LaIrRhO6 (P312)

LaIrRhO6 was modelled from LaIr2O6 (P-31m) by replacing 50% of the Ir by Rh in an ordered pattern.

The geometry is from r2SCAN (VASP, 520 eV cutoff) under symmetry constraints. Values from PBEsol (GPAW), the machine-learned potential MACE-MPA-0 and SOGGA (VASP) follow a separate relaxation.

Computing times, on virtual CPUs of a shared Intel Xeon server
Method | k-points | One run
r2SCAN (VASP) | 7×7×7 | not given
r2SCAN (GPAW) | 7×7×7 | 4.8 min on 8 CPUs
PBEsol (GPAW) | 7×7×7 | 1.7 min on 8 CPUs
SOGGA (VASP) | 7×7×7 | not given
HSE06 (VASP) | 6×6×6 | not given
MACE-MPA-0 | n/a | under 1 s on 1 CPU
One run is the wall time to compute the 9-atom cell from scratch, at fixed geometry with those k-points, plus any analysis of its bands, orbitals and charges, which differs between methods. HSE06 (VASP) takes its exact exchange from every second k-point along each axis.

r2SCAN tends to overstate a metal's moments. r2SCAN often misses the gap of magnetic compounds like this one. SOGGA is a GGA for solids, which keeps the gradient expansion to second order. The density of states is a broadened average over interpolated bands, and can be 20% or more from the value at the Fermi level itself. Bulk LaIrRhO6 was computed with parallel spins. At its relaxed geometry under PBEsol, one antiparallel start ends about 15 meV per magnetic atom lower, so the moment, gap and stability given are not the ground state's.

The crystal is trigonal (P312). Its primitive cell in extended XYZ format, in Å:
9
Lattice="5.235 0 0 -2.6175 4.5337 0 0 0 5.1332" pbc="T T T"
O 1.92 0.022 1.494
O 3.315 0.022 3.64
O 4.256 1.652 1.494
O 3.558 2.86 3.64
O 1.677 2.86 1.494
O 0.979 1.652 3.64
La 0 0 0
Rh 0 3.022 2.567
Ir 2.618 1.511 2.567

At 0 K, MACE-MPA-0 finds no imaginary vibration in a supercell of 72 atoms. Its r2SCAN energy of mixing from LaIr2O6 and LaRh2O6 in the P-31m structure is −24 meV/atom.

Property | r2SCAN | PBEsol | MACE-MPA-0 | SOGGA
Formation energy (eV/atom) | −1.706 | −1.525 | −1.685 | −1.524
Spin moment per atom (μB) | 0.33 | 0.30 | n/a | 0.30
Volume per atom (Å³) | 13.54 | 13.31 | 13.84 | 13.20
Bulk modulus (GPa) | n/a | n/a | 131 | n/a
Density of states within 0.4 eV of E_F (states/eV per atom) | 0.40 | 0.61 | n/a | 0.61

It has no band gap in r2SCAN, and the states at the Fermi level are mainly Rh d, O p and Ir d.